Crystal record: LaYO2I2 (Imma)

LaYO2I2 was modelled from LaOI (P4/nmm) by replacing 50% of the La by Y in an ordered pattern.

Method
PBE+D3(BJ): plane-wave DFT (our DFT code), gave the structure
HSE06@PBE: hybrid DFT (GPAW), at the PBE+D3(BJ) geometry
MACE-MPA-0+D3(BJ): machine-learned potential, relaxed for itself

Computing times, on virtual CPUs of a shared Intel Xeon (Granite Rapids) server
Method | k-points | One run
PBE+D3(BJ) (our DFT code) | 4×4×4 | 74 s on 1 CPU
r2SCAN+D3(BJ) (our DFT code) | 4×4×4 | 64 s on 1 CPU
HSE06@PBE (GPAW) | 2×2×2 | not given
MACE-MPA-0+D3(BJ) | n/a | under 1 s on 1 CPU
One run is the wall time to compute the 12-atom cell from scratch, at fixed geometry with those k-points, plus any analysis of its bands, orbitals and charges, which differs between methods.

Spin-orbit coupling is left out of the properties listed below, though the crystal holds I. The formation energy's elemental references include the I2 molecule.

Structure
The crystal is orthorhombic, Imma (No. 74), with a = 5.693 Å, b = 5.708 Å, c = 18.207 Å. Its sites are O 8g (1/4, 0.008, 1/4); I 4e (0, 1/4, 0.4173), 4e (0, 3/4, 0.0838); La 4e (0, 1/4, 0.6823); Y 4e (0, 1/4, 0.1926). Y has 4 I at 3.47 to 3.48 and 4 O at 2.24 Å.

Stability
At 0 K, PBE+D3(BJ) finds no imaginary vibration at the zone centre. Its PBE+D3(BJ) energy of mixing from LaOI and YOI in the P4/nmm structure is +11 meV/atom.

Properties
Property | PBE+D3(BJ) | HSE06@PBE | MACE-MPA-0+D3(BJ)
Band gap (eV) | 3.52 | 4.69 | n/a
Formation energy (eV/atom) | −2.959 | n/a | −3.062
Volume per atom (Å³) | 24.65 | n/a | 24.71
Bulk modulus (GPa) | 34 | n/a | 32
Shear modulus (GPa) | 23 | n/a | 25

In PBE+D3(BJ) the gap is direct in this ordered cell; the valence edge is mainly I p; the conduction edge is mainly La f and La d.